Hf2Zr4RuSn2 (Amm2)

This crystal was modelled from Zr6FeSn2 (P-62m) by replacing 33.3% of the Zr by Hf in an ordered pattern, then replacing Fe by Ru.

Method
We optimised the atoms and lattice with plane-wave PBEsol in our DFT code, keeping the symmetry. For comparison we relaxed it with the hybrid HSE06 (our DFT code), the machine-learned potential MACE-MPA-0 and MS-PBEl (VASP).

Computing times, on virtual CPUs of a shared AMD EPYC server
Method | k-points | One run
PBEsol (our DFT code) | 5×5×10 | 2.1 min on 1 CPU
MS-PBEl (VASP) | 5×5×10 | not given
r2SCAN (our DFT code) | 5×5×10 | 95 s on 1 CPU
HSE06 (our DFT code) | 5×5×10 | 2.4 min on 8 CPUs
HISS (our DFT code) | 5×5×10 | 3.1 min on 8 CPUs
MACE-MPA-0 | n/a | under 1 s on 1 CPU
One run is the wall time to compute the 9-atom cell from scratch, at fixed geometry with those k-points, plus any analysis of its bands, orbitals and charges, which differs between methods.

HSE06 tends to make a metal's bands too wide and its moments too large, so a GGA is often nearer to measurement. MS-PBEl is a meta-GGA “made simple”, meant for molecules on metals. The density of states is a broadened average over interpolated bands, and can be 20% or more from the value at the Fermi level itself.

Structure
data_Hf2Zr4RuSn2
_symmetry_space_group_name_H-M 'Amm2'
_symmetry_Int_Tables_number 38
_cell_length_a 3.416
_cell_length_b 13.812
_cell_length_c 7.996
_cell_angle_alpha 90
_cell_angle_beta 90
_cell_angle_gamma 90
loop_
_atom_site_label
_atom_site_fract_x
_atom_site_fract_y
_atom_site_fract_z
Ru1 0 0 0.9969
Hf1 0 0.304 0.3038
Zr1 0 0 0.3959
Zr2 0.5 0.1261 0.1264
Zr3 0.5 0 0.7469
Sn1 0.5 0.3328 0

Stability
At 0 K, PBEsol finds no imaginary vibration at the zone centre.

Properties
Property | PBEsol | HSE06 | MACE-MPA-0 | MS-PBEl
Formation energy (eV/atom) | −0.456 | −0.500 | −0.437 | −0.473
Volume per atom (Å³) | 20.96 | 21.52 | 21.43 | 21.44
Bulk modulus (GPa) | 121 | n/a | 110 | n/a
Density of states at E_F (states/eV per atom) | 1.04 | 0.73 | n/a | 1.01
Shear modulus (GPa) | 50 | n/a | 46 | n/a
Debye temperature from elasticity (K) | 280 | n/a | 269 | n/a

It has no band gap in PBEsol, and the states at the Fermi level are mainly Zr d and Hf d. It has none in HSE06 or HISS either.